Relaxed structures: Sc2Zn2O5

One point defect at a time was put into Sc2Zn2O5: O vacancy (site 1 of 5); O vacancy (site 5 of 5); Zn-on-Sc antisite (5-fold site). The perfect cell has 36 atoms. Its lattice was held, and the atoms relaxed.

Sc2Zn2O5 (R3m), relaxed in r2SCAN:
{"group": "R3m", "cell": {"a": 3.341, "c": 34.065}, "sites": [["O", "3a", 0, 0, 0.0811], ["O", "3a", 0, 0, 0.2183], ["O", "3a", 0, 0, 0.3518], ["O", "3a", 0, 0, 0.4768], ["O", "3a", 0, 0, 0.9429], ["Sc", "3a", 0, 0, 0.4141], ["Sc", "3a", 0, 0, 0.5803], ["Zn", "3a", 0, 0, 0.0002], ["Zn", "3a", 0, 0, 0.161]]}

Sc2Zn2O5 (R3m), relaxed in PBEsol:
{"group": "R3m", "cell": {"a": 3.33, "c": 33.99}, "sites": [["O", "3a", 0, 0, 0.0811], ["O", "3a", 0, 0, 0.2185], ["O", "3a", 0, 0, 0.3518], ["O", "3a", 0, 0, 0.4767], ["O", "3a", 0, 0, 0.9428], ["Sc", "3a", 0, 0, 0.4141], ["Sc", "3a", 0, 0, 0.5803], ["Zn", "3a", 0, 0, 0.0001], ["Zn", "3a", 0, 0, 0.1611]]}

Sc2Zn2O5 (R3m), relaxed in r2SCAN+rVV10:
{"group": "R3m", "cell": {"a": 3.334, "c": 33.951}, "sites": [["O", "3a", 0, 0, 0.0811], ["O", "3a", 0, 0, 0.2183], ["O", "3a", 0, 0, 0.3518], ["O", "3a", 0, 0, 0.4768], ["O", "3a", 0, 0, 0.943], ["Sc", "3a", 0, 0, 0.4141], ["Sc", "3a", 0, 0, 0.5803], ["Zn", "3a", 0, 0, 0.0003], ["Zn", "3a", 0, 0, 0.1609]]}

A neutral O vacancy (site 1 of 5) in Sc2Zn2O5 (R3m), 36-atom cell, relaxed in r2SCAN:
{"group": "R3m", "cell": {"a": 6.683, "c": 34.065}, "sites": [["O", "3a", 0, 0, 0.4438], ["O", "3a", 0, 0, 0.7176], ["O", "3a", 0, 0, 0.8517], ["O", "3a", 0, 0, 0.9769], ["O", "9b", 0.0003, 0.5002, 0.9761], ["O", "9b", 0.0005, 0.5003, 0.8524], ["O", "9b", 0.1668, 0.3336, 0.7764], ["O", "9b", 0.1671, 0.3343, 0.0515], ["O", "9b", 0.1674, 0.3348, 0.9144], ["Sc", "3a", 0, 0, 0.0802], ["Sc", "3a", 0, 0, 0.9141], ["Sc", "9b", 0.0001, 0.5001, 0.0804], ["Sc", "9b", 0.1707, 0.3414, 0.2474], ["Zn", "3a", 0, 0, 0.5018], ["Zn", "3a", 0, 0, 0.6595], ["Zn", "9b", 0.0001, 0.5, 0.5005], ["Zn", "9b", 0.1667, 0.3333, 0.994]]}

A neutral O vacancy (site 1 of 5) in Sc2Zn2O5 (R3m), 36-atom cell, relaxed in PBEsol:
{"group": "R3m", "cell": {"a": 6.66, "c": 33.99}, "sites": [["O", "3a", 0, 0, 0.4438], ["O", "3a", 0, 0, 0.7176], ["O", "3a", 0, 0, 0.8518], ["O", "3a", 0, 0, 0.9768], ["O", "9b", 0.0009, 0.5004, 0.9759], ["O", "9b", 0.0012, 0.5006, 0.8526], ["O", "9b", 0.1668, 0.3335, 0.7762], ["O", "9b", 0.1672, 0.3343, 0.0517], ["O", "9b", 0.1675, 0.335, 0.9144], ["Sc", "3a", 0, 0, 0.0803], ["Sc", "3a", 0, 0, 0.9141], ["Sc", "9b", 0.0001, 0.5001, 0.0804], ["Sc", "9b", 0.1706, 0.3412, 0.2474], ["Zn", "3a", 0, 0, 0.502], ["Zn", "3a", 0, 0, 0.6593], ["Zn", "9b", 0.0001, 0.5, 0.6608], ["Zn", "9b", 0.0002, 0.5001, 0.5004]]}

A neutral O vacancy (site 1 of 5) in Sc2Zn2O5 (R3m), 36-atom cell, relaxed in r2SCAN+rVV10:
{"group": "R3m", "cell": {"a": 6.668, "c": 33.951}, "sites": [["O", "3a", 0, 0, 0.4438], ["O", "3a", 0, 0, 0.7176], ["O", "3a", 0, 0, 0.8517], ["O", "3a", 0, 0, 0.9769], ["O", "9b", 0.0004, 0.5002, 0.9761], ["O", "9b", 0.0006, 0.5003, 0.8524], ["O", "9b", 0.1668, 0.3336, 0.7764], ["O", "9b", 0.1671, 0.3343, 0.0515], ["O", "9b", 0.1675, 0.335, 0.9144], ["Sc", "3a", 0, 0, 0.0802], ["Sc", "3a", 0, 0, 0.9141], ["Sc", "9b", 0.0001, 0.5, 0.0804], ["Sc", "9b", 0.171, 0.342, 0.2475], ["Zn", "3a", 0, 0, 0.5019], ["Zn", "3a", 0, 0, 0.6594], ["Zn", "9b", 0, 0.5, 0.5006], ["Zn", "9b", 0.1667, 0.3334, 0.9939]]}

A neutral O vacancy (site 5 of 5) in Sc2Zn2O5 (R3m), 36-atom cell, relaxed in r2SCAN:
{"group": "R3m", "cell": {"a": 6.683, "c": 34.065}, "sites": [["O", "3a", 0, 0, 0.5838], ["O", "3a", 0, 0, 0.7177], ["O", "3a", 0, 0, 0.853], ["O", "3a", 0, 0, 0.9795], ["O", "9b", 0.0001, 0.5, 0.5827], ["O", "9b", 0.0014, 0.5007, 0.8514], ["O", "9b", 0.0016, 0.5008, 0.9777], ["O", "9b", 0.0024, 0.5012, 0.4428], ["O", "9b", 0.1719, 0.3437, 0.0538], ["Sc", "3a", 0, 0, 0.0817], ["Sc", "3a", 0, 0, 0.9163], ["Sc", "9b", 0.167, 0.3341, 0.2454], ["Sc", "9b", 0.1728, 0.3456, 0.4129], ["Zn", "3a", 0, 0, 0.487], ["Zn", "3a", 0, 0, 0.6581], ["Zn", "9b", 0.0018, 0.5009, 0.5007], ["Zn", "9b", 0.1691, 0.3381, 0.9948]]}

A neutral O vacancy (site 5 of 5) in Sc2Zn2O5 (R3m), 36-atom cell, relaxed in PBEsol:
{"group": "R3m", "cell": {"a": 6.66, "c": 33.99}, "sites": [["O", "3a", 0, 0, 0.5837], ["O", "3a", 0, 0, 0.7179], ["O", "3a", 0, 0, 0.8532], ["O", "3a", 0, 0, 0.9797], ["O", "9b", 0, 0.5, 0.5829], ["O", "9b", 0.0012, 0.5006, 0.8513], ["O", "9b", 0.0015, 0.5008, 0.9776], ["O", "9b", 0.0025, 0.5012, 0.4426], ["O", "9b", 0.172, 0.3441, 0.054], ["Sc", "3a", 0, 0, 0.0819], ["Sc", "3a", 0, 0, 0.9167], ["Sc", "9b", 0.167, 0.334, 0.2451], ["Sc", "9b", 0.1731, 0.3461, 0.4128], ["Zn", "3a", 0, 0, 0.4867], ["Zn", "3a", 0, 0, 0.6581], ["Zn", "9b", 0.0022, 0.5011, 0.5006], ["Zn", "9b", 0.1693, 0.3386, 0.995]]}

A neutral O vacancy (site 5 of 5) in Sc2Zn2O5 (R3m), 36-atom cell, relaxed in r2SCAN+rVV10:
{"group": "R3m", "cell": {"a": 6.668, "c": 33.951}, "sites": [["O", "3a", 0, 0, 0.084], ["O", "3a", 0, 0, 0.2177], ["O", "3a", 0, 0, 0.353], ["O", "3a", 0, 0, 0.4796], ["O", "9b", 0, 0.5, 0.0827], ["O", "9b", 0.0003, 0.5002, 0.3513], ["O", "9b", 0.0016, 0.5008, 0.4776], ["O", "9b", 0.0023, 0.5012, 0.9428], ["O", "9b", 0.1718, 0.3436, 0.5537], ["Sc", "3a", 0, 0, 0.4164], ["Sc", "3a", 0, 0, 0.5817], ["Sc", "9b", 0.1671, 0.3342, 0.7454], ["Sc", "9b", 0.1726, 0.3453, 0.9129], ["Zn", "3a", 0, 0, 0.1581], ["Zn", "3a", 0, 0, 0.9869], ["Zn", "9b", 0.0018, 0.5009, 0.0008], ["Zn", "9b", 0.1691, 0.3382, 0.4947]]}

A neutral Zn-on-Sc antisite (5-fold site) in Sc2Zn2O5 (R3m), 36-atom cell, spin-polarized, relaxed in r2SCAN:
{"group": "R3m", "cell": {"a": 6.683, "c": 34.065}, "sites": [["O", "3a", 0, 0, 0.0815], ["O", "3a", 0, 0, 0.2184], ["O", "3a", 0, 0, 0.3504], ["O", "3a", 0, 0, 0.4787], ["O", "3a", 0, 0, 0.9426], ["O", "9b", 0, 0.5, 0.9431], ["O", "9b", 0.0009, 0.5005, 0.218], ["O", "9b", 0.0062, 0.5031, 0.0817], ["O", "9b", 0.1667, 0.3334, 0.8111], ["O", "9b", 0.1667, 0.3334, 0.6846], ["Sc", "3a", 0, 0, 0.5803], ["Sc", "9b", 0.0008, 0.5004, 0.414], ["Sc", "9b", 0.1668, 0.3336, 0.9135], ["Zn", "3a", 0, 0, 0.0003], ["Zn", "3a", 0, 0, 0.1607], ["Zn", "3a", 0, 0, 0.413], ["Zn", "9b", 0.0006, 0.5003, 0.001], ["Zn", "9b", 0.0012, 0.5006, 0.1599]]}

A neutral Zn-on-Sc antisite (5-fold site) in Sc2Zn2O5 (R3m), 36-atom cell, spin-polarized, relaxed in PBEsol:
{"group": "R3m", "cell": {"a": 6.66, "c": 33.99}, "sites": [["O", "3a", 0, 0, 0.0814], ["O", "3a", 0, 0, 0.2186], ["O", "3a", 0, 0, 0.3502], ["O", "3a", 0, 0, 0.4788], ["O", "3a", 0, 0, 0.9425], ["O", "9b", 0.0001, 0.5001, 0.2183], ["O", "9b", 0.005, 0.5025, 0.0816], ["O", "9b", 0.1668, 0.3336, 0.6844], ["O", "9b", 0.1669, 0.3337, 0.8111], ["O", "9b", 0.1669, 0.3338, 0.2762], ["Sc", "3a", 0, 0, 0.5803], ["Sc", "9b", 0.0008, 0.5004, 0.414], ["Sc", "9b", 0.1667, 0.3334, 0.9135], ["Zn", "3a", 0, 0, 0.0002], ["Zn", "3a", 0, 0, 0.1609], ["Zn", "3a", 0, 0, 0.4134], ["Zn", "9b", 0.0013, 0.5007, 0.0008], ["Zn", "9b", 0.0018, 0.5009, 0.1601]]}

A neutral Zn-on-Sc antisite (5-fold site) in Sc2Zn2O5 (R3m), 36-atom cell, spin-polarized, relaxed in r2SCAN+rVV10:
{"group": "R3m", "cell": {"a": 6.668, "c": 33.951}, "sites": [["O", "3a", 0, 0, 0.0815], ["O", "3a", 0, 0, 0.2183], ["O", "3a", 0, 0, 0.3506], ["O", "3a", 0, 0, 0.4785], ["O", "3a", 0, 0, 0.9426], ["O", "9b", 0.0003, 0.5002, 0.9431], ["O", "9b", 0.0013, 0.5006, 0.218], ["O", "9b", 0.0063, 0.5032, 0.0817], ["O", "9b", 0.1667, 0.3334, 0.8111], ["O", "9b", 0.1668, 0.3335, 0.6845], ["Sc", "3a", 0, 0, 0.5804], ["Sc", "9b", 0.0009, 0.5004, 0.414], ["Sc", "9b", 0.1668, 0.3337, 0.9134], ["Zn", "3a", 0, 0, 0.0003], ["Zn", "3a", 0, 0, 0.1606], ["Zn", "3a", 0, 0, 0.4131], ["Zn", "9b", 0.0008, 0.5004, 0.0011], ["Zn", "9b", 0.0013, 0.5007, 0.1599]]}
